Computed properties of C30H36Br2N2S4 (P-1)

This crystal was modelled from C30H36Br2N2O4 (P-1) by replacing O by S.

The geometry is from HSE06+D3 (VASP, 520 eV cutoff) under symmetry constraints. Values from r2SCAN+D3(BJ) (our DFT code) follow a separate relaxation.

Computing times, on virtual CPUs of a shared AMD EPYC server
Method | k-points | One run
HSE06+D3 (VASP) | 4×2×1 | not given
r2SCAN+D3(BJ) (our DFT code) | 5×3×1 | 85 s on 2 CPUs
LAK (VASP) | 5×3×1 | not given
TM (VASP) | 5×3×1 | not given
RS-DDH (VASP) | 3×2×1 | not given
One run is the wall time to compute the 74-atom cell from scratch, at fixed geometry with those k-points, plus any analysis of its bands, orbitals and charges, which differs between methods. One run of RS-DDH (VASP) leaves out the run for its permittivity. Semilocal runs correct the energies, forces and stresses of HSE06+D3 (VASP) for a coarse k-mesh, and a single run's time leaves them out.

An atom moved by 1.6 Å as the cell relaxed, so its bonds may not be those that it was built with. The cell's proportions changed by 27% as it relaxed. The formation energy's elemental references include the Br2 molecule, diamond-cubic C and the S8 molecule. HSE06+D3 (VASP): In tests on layered crystals, this functional mostly had a layer's own lattice within 1%, but put the layers 2 to 3% too far apart. The HSE06+D3 k-mesh is coarse, which can put its gap about 0.05 eV off.

The crystal is triclinic (P-1). Its primitive cell in POSCAR format:
C30H36Br2N2S4
1.0
4.5621 0.0886 -0.1201
0.4824 9.3138 0.5985
1.4113 2.4971 18.9998
H C N S Br
36 30 2 4 2
Direct
0.7531 0.3384 0.0462
0.2469 0.6616 0.9538
0.8085 0.4817 0.1704
0.1915 0.5183 0.8296
0.4966 0.5857 0.1944
0.5034 0.4143 0.8056
0.7733 0.667 0.2853
0.2267 0.333 0.7147
0.0975 0.5771 0.2588
0.9025 0.4229 0.7412
0.5368 0.4192 0.3078
0.4632 0.5808 0.6922
0.8854 0.338 0.2929
0.1146 0.662 0.7071
0.071 0.4346 0.3949
0.929 0.5654 0.6051
0.7192 0.5122 0.4094
0.2808 0.4878 0.5906
0.8656 0.1863 0.4141
0.1344 0.8137 0.5859
0.5162 0.2646 0.4302
0.4838 0.7354 0.5698
0.053 0.2678 0.5186
0.947 0.7322 0.4814
0.7083 0.3513 0.5346
0.2917 0.6487 0.4654
0.816 0.025 0.5345
0.184 0.975 0.4655
0.4831 0.1122 0.5558
0.5169 0.8878 0.4442
0.7266 0.9934 0.6668
0.2734 0.0066 0.3332
0.7185 0.1844 0.6596
0.2815 0.8156 0.3404
0.0467 0.0878 0.6395
0.9533 0.9122 0.3605
0.0137 0.6764 0.0815
0.9863 0.3236 0.9185
0.685 0.8399 0.1382
0.315 0.1601 0.8618
0.7972 0.9672 0.0895
0.2028 0.0328 0.9105
0.9596 0.9421 0.0277
0.0404 0.0579 0.9723
0.0534 0.7981 0.0217
0.9466 0.2019 0.9783
0.7473 0.1127 0.0971
0.2527 0.8873 0.9029
0.8117 0.2267 0.0411
0.1883 0.7733 0.9589
0.7355 0.5796 0.1905
0.2645 0.4204 0.8095
0.8586 0.5726 0.2632
0.1414 0.4274 0.7368
0.7724 0.4313 0.3119
0.2276 0.5687 0.6881
0.8369 0.4211 0.3896
0.1631 0.5789 0.6104
0.7512 0.2766 0.4353
0.2488 0.7234 0.5647
0.8168 0.2596 0.5133
0.1832 0.7404 0.4867
0.7216 0.1161 0.5582
0.2784 0.8839 0.4418
0.808 0.0939 0.6351
0.192 0.9061 0.3649
0.8206 0.7036 0.1355
0.1794 0.2964 0.8645
0.1919 0.5171 0.0827
0.8081 0.4829 0.9173
0.401 0.8555 0.1922
0.599 0.1445 0.8078
0.6149 0.1754 0.1809
0.3851 0.8246 0.8191

Property | Method and value
Band gap (eV) | HSE06+D3 gives 1.28, r2SCAN+D3(BJ) gives 0.46
Formation energy (eV/atom) | r2SCAN+D3(BJ) gives −0.100
Volume per atom (Å³) | HSE06+D3 gives 10.83, r2SCAN+D3(BJ) gives 10.53
Harmonic-mean electron mass (m_e) | HSE06+D3 gives 2.005, r2SCAN+D3(BJ) gives 1.784

In HSE06+D3 the gap is indirect; the conduction edge is mainly C p and S p. The hybrid RS-DDH in the program VASP disagrees on the band gap, giving 2.33 eV. LDA in the program VASP disagrees on the volume per atom, giving 9.37 Å³. The machine-learned potential SevenNet-0+D3(BJ) has no result, as its relaxation didn't settle in 90 steps.

At 0 K, rVV10 in our DFT code finds almost no stiffness against one strain.